Relaxed structures: SiC

In SiC, one C atom in 18 was replaced by B, N or Ge. All runs used one cell of 36 atoms, in which the atoms and the lattice relaxed.

N substituting for C in SiC (P63mc), 1 in 18, spin-polarized, relaxed in PBEsol (Quantum ESPRESSO):
{"group": "R3m", "cell": {"a": 9.23, "c": 15.068}, "sites": [["C", "3a", 0, 0, 0.1525], ["C", "3a", 0, 0, 0.4859], ["C", "9b", 0.1104, 0.2208, 0.6535], ["C", "9b", 0.1109, 0.2217, 0.9848], ["C", "9b", 0.111, 0.222, 0.3192], ["C", "18c", 0.0014, 0.3339, 0.486], ["N", "3a", 0, 0, 0.8198], ["Si", "3a", 0, 0, 0.2779], ["Si", "3a", 0, 0, 0.6107], ["Si", "3a", 0, 0, 0.9459], ["Si", "9b", 0.108, 0.554, 0.4446], ["Si", "9b", 0.1107, 0.2215, 0.111], ["Si", "9b", 0.1108, 0.2217, 0.4444], ["Si", "18c", 0.0009, 0.3336, 0.2782]]}

Ge substituting for C in SiC (P63mc), 1 in 18, relaxed in r2SCAN (VASP):
{"group": "R3m", "cell": {"a": 9.359, "c": 15.388}, "sites": [["C", "3a", 0, 0, 0.1525], ["C", "3a", 0, 0, 0.8199], ["C", "9b", 0.1054, 0.5527, 0.9812], ["C", "9b", 0.1068, 0.5534, 0.3241], ["C", "9b", 0.1104, 0.5552, 0.6527], ["C", "18c", 0.0008, 0.338, 0.4861], ["Ge", "3a", 0, 0, 0.4868], ["Si", "3a", 0, 0, 0.2779], ["Si", "3a", 0, 0, 0.6293], ["Si", "3a", 0, 0, 0.9454], ["Si", "9b", 0.0824, 0.5412, 0.104], ["Si", "9b", 0.1079, 0.554, 0.4471], ["Si", "9b", 0.1106, 0.5553, 0.7779], ["Si", "18c", 0.0001, 0.3357, 0.2768]]}
